Relaxed structures: FeSbO4

One point defect at a time was put into FeSbO4: O vacancy (next to 2 Fe and 1 Sb); Sb vacancy; Fe interstitial. The perfect cell has 36 atoms. Its lattice was held, and the atoms relaxed.

FeSbO4 (F222), spin-polarized, relaxed in r2SCAN:
{"group": "F222", "cell": {"a": 5.474, "b": 5.476, "c": 9.887}, "sites": [["Fe", "4a", 0, 0, 0], ["O", "8g", 0, 0, 0.2106], ["O", "8h", 0.25, 0.25, 0.0515], ["Sb", "4c", 0.25, 0.25, 0.25]]}

A neutral O vacancy (next to 2 Fe and 1 Sb) in FeSbO4 (F222), 36-atom cell, spin-polarized, relaxed in r2SCAN:
35
Lattice="-0.0011 -7.7429 0 -5.8075 -1.9366 4.9434 -5.8075 -1.9366 -4.9434" pbc="T T T"
O -5.825 -9.538 -2.907
O -5.852 -5.944 -2.884
Sb -7.742 -9.669 -2.461
Sb -7.757 -5.824 -2.495
Sb -3.872 -1.936 -2.545
Sb -3.872 -5.808 -2.294
O -3.732 -7.812 -2.057
O -7.926 -7.749 -2.064
O -7.61 -3.871 -2.115
O -4.013 -3.803 -2.057
O -7.698 -9.681 -0.494
O -7.761 -5.808 -0.529
O -3.872 -1.936 -0.492
Fe -3.862 -7.883 0.013
Fe -11.562 -7.768 0.034
Fe -7.797 -7.72 0.034
Fe -7.715 -3.896 -0.029
Fe -3.883 -3.732 0.013
O -9.679 -3.873 0.44
O -5.75 -7.653 0.468
O -1.982 -7.655 0.5
O -5.762 -3.96 0.5
O -1.995 -3.962 0.468
O -9.68 -7.744 0.639
O -7.727 -4.014 2.037
O -3.865 -7.912 2.098
O -7.7 -7.608 2.059
O -3.879 -3.704 2.098
Sb -5.795 -7.728 2.448
Sb -5.81 -3.883 2.483
O -5.942 -9.681 2.829
O -5.625 -5.803 2.88
O -5.791 -7.744 4.414
O -5.854 -3.871 4.449
Fe -5.837 -9.656 4.914

A neutral O vacancy (next to 2 Fe and 1 Sb) in FeSbO4 (F222), 36-atom cell, spin-polarized, relaxed in PBE:
35
Lattice="-0.0012 -7.8218 0 -5.8666 -1.9564 5.0246 -5.8666 -1.9564 -5.0246" pbc="T T T"
O -5.886 -9.637 -2.985
O -5.915 -6.002 -2.982
Sb -3.911 -1.956 -2.59
Sb -7.817 -9.77 -2.498
Sb -7.833 -5.882 -2.54
Sb -3.912 -5.867 -2.388
O -8.001 -7.828 -2.077
O -7.678 -3.913 -2.12
O -3.786 -7.893 -2.027
O -4.037 -3.841 -2.027
O -7.772 -9.781 -0.504
O -7.823 -5.867 -0.542
O -3.911 -1.956 -0.454
Fe -3.897 -8.005 0.045
Fe -11.693 -7.849 0.015
Fe -7.864 -7.798 0.015
Fe -7.789 -3.938 -0.032
Fe -3.927 -3.729 0.045
O -9.778 -3.912 0.447
O -5.792 -7.739 0.475
O -2.007 -7.747 0.513
O -5.817 -3.987 0.513
O -2.032 -3.995 0.475
O -9.778 -7.823 0.605
O -7.775 -7.688 2.042
O -7.804 -4.053 2.04
O -3.904 -7.998 2.122
O -3.92 -3.735 2.122
Sb -5.858 -7.808 2.485
Sb -5.873 -3.92 2.526
O -6.012 -9.777 2.905
O -5.689 -5.863 2.948
O -5.867 -7.823 4.483
O -5.919 -3.91 4.52
Fe -5.901 -9.752 4.993

A neutral Sb vacancy in FeSbO4 (F222), 36-atom cell, spin-polarized, relaxed in r2SCAN:
35
Lattice="-0.0011 -7.7429 0 -5.8075 -1.9366 4.9434 -5.8075 -1.9366 -4.9434" pbc="T T T"
Fe -5.863 -5.831 -4.892
O -5.834 -9.641 -3.231
O -5.801 -5.83 -2.821
Sb -3.942 -1.941 -2.586
Sb -3.859 -5.795 -2.478
Sb -7.739 -5.853 -2.24
O -3.852 -3.858 -2.128
O -3.905 -7.745 -2.024
O -7.752 -7.804 -1.813
O -7.679 -3.941 -1.7
O -3.939 -1.965 -0.597
O -3.848 -5.764 -0.517
O -7.761 -5.994 -0.252
O -7.725 -9.549 -0.009
Fe -7.731 -7.842 -0.022
Fe -3.726 -7.766 -0.032
O -1.98 -7.748 -0.05
Fe -0.181 -7.717 -0.041
Fe -3.818 -3.847 0.026
Fe -7.715 -3.656 0.042
O -5.888 -7.752 0.384
O -9.566 -3.855 0.384
O -9.683 -7.786 0.5
O -5.804 -3.847 0.523
O -1.936 -3.871 0.668
O -3.874 -7.776 1.738
O -7.718 -7.73 2.003
O -7.754 -3.806 2.008
O -3.868 -3.859 2.138
Sb -5.757 -7.731 2.374
Sb -5.798 -3.882 2.489
O -5.798 -9.671 2.931
O -5.827 -5.812 2.87
O -5.776 -7.74 4.372
O -5.838 -3.877 4.454

A neutral Sb vacancy in FeSbO4 (F222), 36-atom cell, spin-polarized, relaxed in PBE:
35
Lattice="-0.0012 -7.8218 0 -5.8666 -1.9564 5.0246 -5.8666 -1.9564 -5.0246" pbc="T T T"
Fe -5.94 -5.892 -4.951
O -5.876 -9.759 -3.335
O -5.869 -5.858 -2.887
Sb -3.974 -1.958 -2.638
Sb -3.906 -5.855 -2.516
Sb -7.824 -5.922 -2.255
O -3.854 -3.894 -2.138
O -3.993 -7.825 -2.019
O -7.805 -7.89 -1.837
O -7.746 -4.002 -1.696
O -3.965 -1.988 -0.602
O -3.887 -5.816 -0.522
O -7.882 -6.115 -0.224
O -7.774 -9.669 -0.142
O -2.023 -7.827 -0.058
Fe -0.222 -7.794 -0.076
Fe -7.806 -7.915 -0.006
Fe -3.773 -7.851 -0.039
Fe -3.844 -3.881 0.025
Fe -7.782 -3.615 0.055
O -5.964 -7.832 0.405
O -9.59 -3.864 0.393
O -9.806 -7.91 0.519
O -5.862 -3.879 0.533
O -1.955 -3.908 0.673
O -3.91 -7.844 1.75
O -7.805 -7.872 2.02
O -7.817 -3.772 2.034
O -3.907 -3.912 2.142
Sb -5.814 -7.807 2.415
Sb -5.851 -3.923 2.53
O -5.912 -5.872 2.972
O -5.833 -1.946 2.999
O -5.863 -7.84 4.456
O -5.898 -3.892 4.532

A neutral Fe interstitial in FeSbO4 (F222), 36-atom cell, spin-polarized, relaxed in r2SCAN:
37
Lattice="-0.0011 -7.7429 0 -5.8075 -1.9366 4.9434 -5.8075 -1.9366 -4.9434" pbc="T T T"
O -5.77 -9.483 -2.88
O -5.757 -6.003 -2.913
Sb -7.707 -9.677 -2.465
Sb -7.661 -5.791 -2.482
Sb -3.817 -5.839 -2.523
Sb -3.83 -1.91 -2.529
O -3.637 -7.748 -2.218
O -7.429 -3.864 -2.158
O -3.978 -3.876 -2.243
O -7.832 -7.733 -2.09
O -3.852 -5.847 -0.583
O -3.805 -1.913 -0.591
O -7.655 -9.684 -0.507
O -7.572 -5.792 -0.492
Fe -9.594 -5.785 -0.175
Fe -3.833 -3.875 -0.184
Fe -7.586 -7.782 -0.012
Fe -3.816 -7.765 -0.031
Fe -0.107 -7.652 0.001
Fe -0.1 -3.97 -0.007
Fe -7.472 -3.794 -0.006
O -9.616 -7.66 0.439
O -9.656 -3.968 0.438
O -5.698 -7.777 0.496
O -1.967 -7.709 0.523
O -2.055 -3.885 0.543
O -5.57 -3.84 0.587
O -7.693 -4.024 2.03
O -3.826 -7.936 2.144
O -7.688 -7.596 2.055
Sb -5.752 -7.754 2.45
Sb -5.791 -3.874 2.505
O -5.987 -9.685 2.834
O -5.645 -5.813 2.807
O -3.818 -3.693 2.765
O -5.804 -7.743 4.407
O -5.842 -3.899 4.5

A neutral Fe interstitial in FeSbO4 (F222), 36-atom cell, spin-polarized, relaxed in PBE:
37
Lattice="-0.0012 -7.8218 0 -5.8666 -1.9564 5.0246 -5.8666 -1.9564 -5.0246" pbc="T T T"
O -5.832 -9.549 -2.962
O -5.819 -6.092 -3.003
Sb -3.855 -5.896 -2.559
Sb -3.871 -1.924 -2.579
Sb -7.786 -9.773 -2.504
Sb -7.738 -5.856 -2.522
O -3.658 -7.824 -2.205
O -7.459 -3.904 -2.157
O -4.028 -3.911 -2.233
O -7.938 -7.813 -2.086
O -3.886 -5.887 -0.583
O -3.836 -1.947 -0.6
O -7.726 -9.795 -0.503
O -7.664 -5.829 -0.488
Fe -9.703 -5.844 -0.208
Fe -3.866 -3.908 -0.2
Fe -7.663 -7.873 -0.006
Fe -3.848 -7.846 -0.031
Fe -0.105 -7.736 0.005
Fe -0.11 -4.02 -0.014
Fe -7.51 -3.845 -0.027
O -9.733 -7.702 0.449
O -9.77 -4.018 0.439
O -5.75 -7.844 0.494
O -1.98 -7.797 0.526
O -2.082 -3.925 0.544
O -5.614 -3.875 0.584
O -7.767 -7.671 2.048
O -7.768 -4.061 2
O -3.863 -8.048 2.157
Sb -5.81 -7.841 2.485
Sb -5.855 -3.914 2.545
O -3.859 -3.702 2.822
O -6.069 -9.786 2.922
O -5.704 -5.878 2.897
O -5.877 -7.821 4.486
O -5.909 -3.952 4.574
